Crystal record: Na2HfO3 (C2/c)

This crystal was built from Na2TiO3 (C2/c) by replacing Ti by Hf.

r2SCAN: meta-GGA DFT (our DFT code), gave the structure
HSE06: hybrid DFT (our DFT code), at the r2SCAN geometry
PBEsol: plane-wave DFT (our DFT code), relaxed for itself
SevenNet-l3i5: machine-learned potential, relaxed for itself

Computing times, on virtual CPUs of a shared AMD EPYC server
Method | k-points | One run
r2SCAN (our DFT code) | 5×5×5 | 50 s on 1 CPU
PBEsol (our DFT code) | 5×5×5 | 30 s on 1 CPU
r2SCAN+D3(BJ) (our DFT code) | 5×5×5 | 32 s on 1 CPU
TASK (VASP) | 5×5×5 | not given
DD-RSH-CAM (VASP) | 3×3×3 | not given
HSE06 (our DFT code) | 3×3×3 | 55 s on 1 CPU
HSE06+BSE (VASP) | 5×5×5 | not given
SevenNet-l3i5 | n/a | under 1 s on 1 CPU
One run is the wall time to compute the 12-atom cell from scratch, at fixed geometry with those k-points, plus any analysis of its bands, orbitals and charges, which differs between methods. One run of DD-RSH-CAM (VASP) leaves out the run for its permittivity. The time of a method with +BSE in its name includes its semilocal bands and screening, but not the run whose gap it borrows.

{"space_group": "C2/c (No. 15)", "abc_angstrom": [10.065, 6.635, 5.864], "angles": [90, 115.57, 90], "sites": [["O", "4e", 0, 0.1237, 0.25], ["O", "8f", 0.1417, 0.4469, 0.0715], ["Na", "8f", 0.1625, 0.0779, 0.0633], ["Hf", "4e", 0, 0.4118, 0.25]]}

Na has 5 O at 2.29 to 2.46 Å; Hf has 5 O at 1.91 to 2.11 Å.

Property | Method and value
Band gap (eV) | r2SCAN gives 4.13, HSE06 gives 5.14, PBEsol gives 3.53
Formation energy (eV/atom) | r2SCAN gives −2.754, PBEsol gives −2.559, SevenNet-l3i5 gives −2.589
Volume per atom (Å³) | r2SCAN gives 14.72, PBEsol gives 14.75, SevenNet-l3i5 gives 15.20
Mean static permittivity | r2SCAN gives 6.8, PBEsol gives 7.2
Bulk modulus (GPa) | PBEsol gives 65, SevenNet-l3i5 gives 58
Harmonic-mean electron mass (m_e) | r2SCAN gives 0.511, PBEsol gives 0.498

In r2SCAN the gap is direct; the valence edge is mainly O p; the conduction edge is mainly Na s and O s. The hybrid DD-RSH-CAM in the program VASP disagrees on the band gap, giving 7.33 eV. Excitons were added by the Bethe-Salpeter equation (HSE06+BSE, in VASP), on r2SCAN bands moved rigidly to the gap of HSE06. In tests, such excitons' binding energies lay 10 to 90% above those of published calculations. The ions are held still. In a polar crystal their screening weakens the real binding, at times severalfold if it is well under 1 eV. The equation's k-mesh and limited bands can put its refractive index 5% off, or 10% near the absorption edge. HSE06's gap is often 1 to 3 eV too narrow in a wide-gap crystal, and about 1 eV in a thin film, which puts the excitons too low by as much, and an index up to 15% too high. In HSE06+BSE, the lowest direct exciton's binding energy is 0.85 eV, the lowest bright exciton's energy is 4.29 eV and the mean refractive index at 589 nm is 1.78. The binding energy counts from the smallest direct gap, and that exciton is bright.

At 0 K, r2SCAN finds no imaginary vibration at the zone centre.